Relaxed structures: TiRuO4

The outermost plane of O on both faces of a (010) film of TiRuO4 was replaced by S or Se. The film has 24 atoms in its cell. They relaxed, at the in-plane lattice that an earlier step gave it.

A (010) film of TiRuO4, about 13 Å thick ({110} on the underlying tetragonal axes), spin-polarized, relaxed in PBEsol:
24
Lattice="2.9378 0 0 0 6.4734 0 0 0 25.4907" pbc="T T F"
O 0 0 6.526
Ru 1.469 0 7.653
O 1.469 2.015 7.681
O 1.469 4.458 7.681
Ti 0 3.237 8.032
O 0 0 9.006
O 0 3.237 9.818
Ti 0 0 10.969
O 1.469 1.268 11.08
O 1.469 5.205 11.08
Ru 1.469 3.237 11.226
O 0 3.237 12.487
O 0 0 13.004
Ru 1.469 0 14.265
O 1.469 1.968 14.411
O 1.469 4.505 14.411
Ti 0 3.237 14.522
O 0 0 15.673
O 0 3.237 16.485
Ti 0 0 17.459
O 1.469 1.221 17.81
Ru 1.469 3.237 17.837
O 1.469 5.252 17.81
O 0 3.237 18.964

A (010) film of TiRuO4, about 13 Å thick ({110} on the underlying tetragonal axes), with S for the outermost O, spin-polarized, relaxed in PBEsol:
24
Lattice="2.9378 0 0 0 6.4734 0 0 0 25.4347" pbc="T T F"
S 0 0 5.833
Ru 1.469 0 7.472
O 1.469 2.021 7.618
O 1.469 4.452 7.618
Ti 0 3.237 8.002
O 0 0 9.006
O 0 3.237 9.791
Ti 0 0 10.841
O 1.469 1.276 11.052
O 1.469 5.198 11.052
Ru 1.469 3.237 11.212
O 0 3.237 12.45
O 0 0 12.985
Ru 1.469 0 14.223
O 1.469 1.961 14.383
O 1.469 4.512 14.383
Ti 0 3.237 14.594
O 0 0 15.644
O 0 3.237 16.429
Ti 0 0 17.433
O 1.469 1.215 17.817
O 1.469 5.258 17.817
Ru 1.469 3.237 17.963
S 0 3.237 19.601

A (010) film of TiRuO4, about 13 Å thick ({110} on the underlying tetragonal axes), with Se for the outermost O, spin-polarized, relaxed in PBEsol:
24
Lattice="2.9378 0 0 0 6.4734 0 0 0 25.4347" pbc="T T F"
Se 0 0 5.661
Ru 1.469 0 7.492
O 1.469 2.022 7.611
O 1.469 4.451 7.611
Ti 0 3.237 7.994
O 0 0 9.016
O 0 3.237 9.789
Ti 0 0 10.852
O 1.469 1.276 11.053
O 1.469 5.197 11.053
Ru 1.469 3.237 11.205
O 0 3.237 12.444
O 0 0 12.991
Ru 1.469 0 14.23
O 1.469 1.961 14.382
O 1.469 4.513 14.382
Ti 0 3.237 14.583
O 0 0 15.645
O 0 3.237 16.419
Ti 0 0 17.441
O 1.469 1.215 17.824
O 1.469 5.259 17.824
Ru 1.469 3.237 17.942
Se 0 3.237 19.773
